Crystal record: Rb2ThAu2Se4 (C2/m)

Rb2ThAu2Se4 was modelled from K2ThAu2Te4 (C2/m) by replacing K by Rb, then replacing Te by Se.

How was it computed?
We optimised the atoms and lattice with plane-wave r2SCAN in our DFT code, keeping the symmetry. We then ran the hybrid HSE06 (VASP) on the result. For comparison we relaxed it with PBEsol (our DFT code).

Computing times, on virtual CPUs of a shared AMD EPYC server
Method | k-points | One run
r2SCAN (our DFT code) | 6×4×6 | 95 s on 1 CPU
PBEsol (our DFT code) | 6×4×6 | 62 s on 1 CPU
r2SCAN+SOC (our DFT code) | 6×4×6 | 72 s on 4 CPUs
mTASK (VASP) | 6×4×6 | not given
HSE06 (VASP) | 3×2×3 | not given
HSEsol (VASP) | 3×2×3 | not given
One run is the wall time to compute the 9-atom cell from scratch, at fixed geometry with those k-points, plus any analysis of its bands, orbitals and charges, which differs between methods.

An atom moved by 0.9 Å as the cell relaxed, so its bonds may not be those that it was built with. The cell's proportions changed by 40% as it relaxed. Spin-orbit coupling is left out of the properties listed below, though the crystal holds Th. A review of the runs doubts the band gap and harmonic-mean electron mass from PBEsol (our DFT code), as this method may have relaxed the cell to another structure than the given one.

Where are the atoms?
The crystal is monoclinic (C2/m). Its primitive cell in fractional coordinates:
a, b, c = 4.36, 8.097, 8.393 Å; α, β, γ = 109.51°, 105.05°, 90°
Rb 0.1379 0.5906 0.2758
Rb 0.8621 0.4094 0.7242
Se 0.1939 0.1926 0.3878
Se 0.8061 0.8074 0.6122
Se 0.4917 0.2465 0.9834
Se 0.5083 0.7535 0.0166
Au 0.3437 0.9858 0.6873
Au 0.6563 0.0142 0.3127
Th 0 0 0

What does the calculation predict?
Method | Band gap (eV) | Formation energy (eV/atom) | Volume per atom (Å³) | Harmonic-mean electron mass (m_e)
r2SCAN | 1.23 | −1.220 | 29.83 | 0.319
HSE06 | 1.67 | n/a | n/a | n/a
PBEsol | 0.54 | −1.037 | 27.73 | 0.216

In r2SCAN the gap is direct; the valence edge is mainly Se p and Au d. mTASK in the program VASP disagrees on the harmonic-mean electron mass, giving 0.611 m_e. The machine-learned potential MACE-MPA-0+D3(BJ) has no result, as it relaxes the crystal to another structure.

What is known of its stability?
At 0 K, r2SCAN finds no imaginary vibration at the zone centre, though PBEsol finds a vibration that is very soft or unstable.